Relaxed structures: InGaO3

In InGaO3, every In atom was replaced by Al or Sc. Each began in the structure of InGaO3, and the atoms and the lattice relaxed within its symmetry.

ScGaO3 (R-3), held on the lattice of InGaO3, relaxed in PBE (VASP):
{"group": "R-3", "cell": {"a": 5.305, "c": 14.312}, "sites": [["Ga", "6c", 0, 0, 0.1476], ["O", "18f", 0.0127, 0.3089, 0.7526], ["Sc", "6c", 0, 0, 0.3583]]}
